Relaxed structures: BaCdP2O7

One point defect at a time was put into BaCdP2O7: P vacancy (site 1 of 2); P-on-Cd antisite. The perfect cell has 44 atoms. Its lattice was held, and the atoms relaxed.

A neutral P vacancy (site 1 of 2) in BaCdP2O7 (P-1), 44-atom cell, spin-polarized, relaxed in HSE06:
43
Lattice="-5.2483 7.0575 -0.0148 -6.1227 -7.1086 -0.011 -0.3863 -5.5379 7.5306" pbc="T T T"
P -1.477 1.413 0.688
O -6.088 2.425 0.74
Cd -6.431 4.871 0.658
O -6.527 -4.591 0.765
O -9.175 -1.193 0.792
O -4.167 -0.689 0.785
P -7.176 1.335 0.774
Cd -7.106 -2.08 0.918
O -8.557 1.951 0.935
O -2.857 2.022 0.871
O -1.177 0.212 1.542
O -6.843 0.228 1.736
O -10.985 -2.311 2.218
O -2.825 -2.285 2.223
P -9.622 -1.552 2.202
P -4.072 -1.41 2.224
O -5.335 -2.261 2.365
O -8.52 -2.512 2.739
O -9.768 -0.372 3.182
O -3.987 -0.303 3.231
Ba -4.162 2.37 3.234
Ba -4.644 -4.782 3.282
Ba -7.35 -7.967 4.027
O -1.987 -5.118 4.265
Ba -7.1 -0.794 4.28
O -7.665 -5.429 4.402
O -6.646 -10.382 5.15
O -6.434 -3.383 5.169
P -1.852 -4.023 5.289
O -3.027 -3.052 5.274
P -7.644 -4.284 5.385
O -8.955 -3.518 5.365
O -4.818 0.853 5.689
O -4.7 -5.635 5.939
O -4.354 -0.27 6.037
O -5.361 -1.13 6.463
O -3.301 -7.646 6.66
O -1.819 -4.733 6.727
Cd -4.751 -3.371 6.744
O -5.81 -7.776 6.776
P -4.577 -6.834 6.837
Cd -5.145 -10.006 6.894
O -7.507 -4.928 6.854

A neutral P vacancy (site 1 of 2) in BaCdP2O7 (P-1), 44-atom cell, spin-polarized, relaxed in PBEsol:
43
Lattice="-5.2175 6.9998 -0.0164 -6.0679 -7.0364 0.0053 -0.3862 -5.496 7.4824" pbc="T T T"
Cd -6.398 4.845 0.645
P -1.469 1.389 0.696
O -6.46 -4.528 0.789
O -9.109 -1.149 0.789
O -4.131 -0.655 0.793
P -7.12 1.318 0.784
O -6.033 2.425 0.754
Cd -7.057 -2.075 0.909
O -2.856 2.006 0.892
O -8.516 1.925 0.956
O -1.153 0.179 1.553
O -6.766 0.206 1.75
O -10.922 -2.294 2.233
O -2.794 -2.307 2.222
P -9.547 -1.533 2.21
P -4.038 -1.407 2.232
O -5.317 -2.251 2.375
O -8.439 -2.516 2.732
O -4.467 -7.357 3.231
Ba -4.161 2.338 3.214
Ba -4.632 -4.734 3.271
O -3.936 -0.303 3.258
Ba -7.286 -7.905 4.033
O -1.995 -5.082 4.199
O -7.592 -5.37 4.326
Ba -7.037 -0.782 4.254
O -6.562 -10.294 5.127
O -6.365 -3.319 5.131
P -1.845 -3.993 5.243
O -3.008 -2.989 5.236
P -7.581 -4.234 5.335
O -8.903 -3.465 5.315
O -4.791 0.913 5.632
O -4.668 -5.56 5.885
O -4.309 -0.207 6.007
O -5.339 -1.11 6.432
O -3.286 -7.615 6.607
O -5.811 -7.705 6.723
O -1.824 -4.733 6.681
Cd -4.713 -3.323 6.711
P -4.555 -6.769 6.789
O -7.448 -4.912 6.805
Cd -5.091 -9.909 6.867

A neutral P vacancy (site 1 of 2) in BaCdP2O7 (P-1), 44-atom cell, spin-polarized, relaxed in r2SCAN:
43
Lattice="-5.2553 7.0308 -0.0188 -6.0863 -7.0485 0.0069 -0.3783 -5.5149 7.515" pbc="T T T"
Cd -6.436 4.888 0.649
P -1.475 1.394 0.695
O -6.075 2.441 0.742
O -6.486 -4.549 0.785
O -9.186 -1.119 0.807
O -4.156 -0.66 0.794
P -7.156 1.34 0.773
Cd -7.109 -2.054 0.898
O -8.543 1.946 0.941
O -2.854 2.01 0.882
O -1.173 0.188 1.551
O -6.809 0.229 1.731
O -10.975 -2.277 2.241
O -2.833 -2.298 2.22
P -9.607 -1.52 2.217
P -4.074 -1.411 2.228
O -5.347 -2.25 2.352
O -8.495 -2.499 2.714
O -9.735 -0.361 3.23
Ba -4.196 2.346 3.218
Ba -4.65 -4.749 3.271
O -3.989 -0.317 3.257
Ba -7.324 -7.918 4.075
O -1.973 -5.09 4.24
Ba -7.069 -0.784 4.279
O -7.634 -5.364 4.363
O -6.575 -10.326 5.178
O -6.383 -3.34 5.156
P -1.833 -4.009 5.283
O -8.906 -3.441 5.346
O -2.991 -3.012 5.273
P -7.607 -4.23 5.361
O -4.778 0.917 5.695
O -4.669 -5.581 5.927
O -4.309 -0.227 6.015
O -5.334 -1.108 6.471
O -3.307 -7.629 6.655
O -1.822 -4.742 6.715
Cd -4.725 -3.339 6.74
O -5.82 -7.709 6.757
P -4.568 -6.784 6.827
O -7.478 -4.9 6.828
Cd -5.089 -9.926 6.897

A neutral P-on-Cd antisite in BaCdP2O7 (P-1), 44-atom cell, spin-polarized, relaxed in HSE06:
44
Lattice="-5.2483 7.0575 -0.0148 -6.1227 -7.1086 -0.011 -0.3863 -5.5379 7.5306" pbc="T T T"
O -2.812 2.071 0.642
P -7.535 -5.781 0.708
Cd -7.068 -2.143 0.672
O -4.185 -0.8 0.692
Cd -6.573 4.471 0.706
O -6.464 -4.721 0.781
O -9.98 -0.729 0.754
P -7.202 1.297 0.763
O -8.569 1.963 0.891
O -6.105 2.298 1.105
O -7.079 0.007 1.534
O -1.406 0.272 1.746
O -8.705 -2.398 2.191
P -9.917 -1.473 2.164
P -4.187 -1.425 2.18
O -5.441 -2.291 2.288
O -5.07 4.8 2.33
O -2.931 -2.271 2.36
O -4.215 -0.264 3.147
O -4.612 -7.452 3.227
Ba -4.74 -4.787 3.284
Ba -4.171 2.37 3.294
Ba -7.533 -7.871 4.226
Ba -7.124 -0.884 4.233
O -7.576 -5.276 4.318
O -2.015 -5.216 4.32
O -6.252 -3.277 5.026
O -8.75 -3.229 5.155
O -0.718 -3.246 5.202
P -7.497 -4.1 5.27
P -1.862 -4.205 5.397
O -3.185 -3.345 5.573
O -4.67 -5.974 5.738
O -10.364 -5.486 5.939
O -9.038 -7.548 6.572
O -5.479 -0.486 6.56
O -5.736 -8.03 6.743
O -3.232 -7.819 6.696
P -10.344 -6.768 6.74
Cd -5.077 -10.283 6.752
P -4.539 -7.041 6.761
O -1.734 -4.923 6.812
O -7.427 -4.703 6.755
P -4.292 -3.317 6.873

A neutral P-on-Cd antisite in BaCdP2O7 (P-1), 44-atom cell, spin-polarized, relaxed in PBEsol:
44
Lattice="-5.2175 6.9998 -0.0164 -6.0679 -7.0364 0.0053 -0.3862 -5.496 7.4824" pbc="T T T"
Cd -7.022 -2.163 0.68
O -4.161 -0.757 0.711
P -1.42 1.304 0.718
O -2.826 2.051 0.662
Cd -6.539 4.446 0.707
O -6.406 -4.659 0.797
O -9.899 -0.681 0.77
P -7.135 1.278 0.773
O -8.497 1.979 0.9
O -6.008 2.276 1.092
O -7.023 -0.011 1.567
O -1.389 0.225 1.738
O -8.637 -2.401 2.209
P -9.843 -1.448 2.183
P -4.16 -1.414 2.197
O -5.427 -2.282 2.304
O -5.067 4.761 2.338
O -2.904 -2.284 2.37
O -4.177 -0.257 3.188
O -4.553 -7.37 3.264
Ba -4.69 -4.731 3.262
Ba -4.133 2.364 3.263
Ba -7.473 -7.797 4.224
O -7.49 -5.209 4.242
O -2.015 -5.178 4.24
Ba -7.069 -0.871 4.208
O -6.149 -3.229 5.044
O -8.667 -3.162 5.127
O -0.701 -3.21 5.149
P -7.418 -4.057 5.241
P -1.867 -4.166 5.336
O -3.192 -3.29 5.504
O -4.654 -5.867 5.702
O -10.276 -5.414 5.886
O -8.957 -7.498 6.534
O -5.47 -0.489 6.502
O -3.196 -7.736 6.64
Cd -5.036 -10.192 6.716
O -5.714 -7.96 6.687
P -4.513 -6.956 6.719
P -10.266 -6.702 6.702
O -7.373 -4.721 6.714
O -1.743 -4.911 6.751
P -4.335 -3.291 6.818

A neutral P-on-Cd antisite in BaCdP2O7 (P-1), 44-atom cell, spin-polarized, relaxed in r2SCAN:
44
Lattice="-5.2553 7.0308 -0.0188 -6.0863 -7.0485 0.0069 -0.3783 -5.5149 7.515" pbc="T T T"
Cd -7.064 -2.144 0.68
O -4.181 -0.767 0.711
P -1.407 1.292 0.714
O -2.805 2.046 0.658
Cd -6.589 4.476 0.71
O -6.42 -4.692 0.801
O -9.954 -0.677 0.779
P -7.175 1.299 0.765
O -8.535 1.984 0.889
O -6.067 2.296 1.101
O -7.064 0.011 1.547
O -1.396 0.212 1.72
O -8.696 -2.387 2.201
P -9.897 -1.441 2.185
P -4.19 -1.419 2.193
O -5.454 -2.275 2.289
O -5.097 4.786 2.334
O -2.944 -2.289 2.366
O -4.205 -0.269 3.18
O -4.568 -7.403 3.266
Ba -4.704 -4.738 3.272
Ba -4.17 2.369 3.271
Ba -7.111 -0.856 4.231
Ba -7.501 -7.811 4.252
O -7.526 -5.213 4.282
O -2.001 -5.168 4.274
O -6.195 -3.232 5.048
O -6.777 -10.272 5.201
O -8.699 -3.174 5.15
P -7.45 -4.055 5.262
P -1.848 -4.173 5.371
O -3.166 -3.298 5.553
O -4.638 -5.899 5.738
O -10.321 -5.414 5.939
O -5.499 -0.462 6.544
O -9.017 -7.493 6.574
Cd -5.028 -10.195 6.746
O -5.738 -7.958 6.719
O -3.235 -7.782 6.692
P -10.316 -6.697 6.743
O -7.396 -4.698 6.739
P -4.529 -6.978 6.754
O -1.731 -4.92 6.777
P -4.282 -3.27 6.866
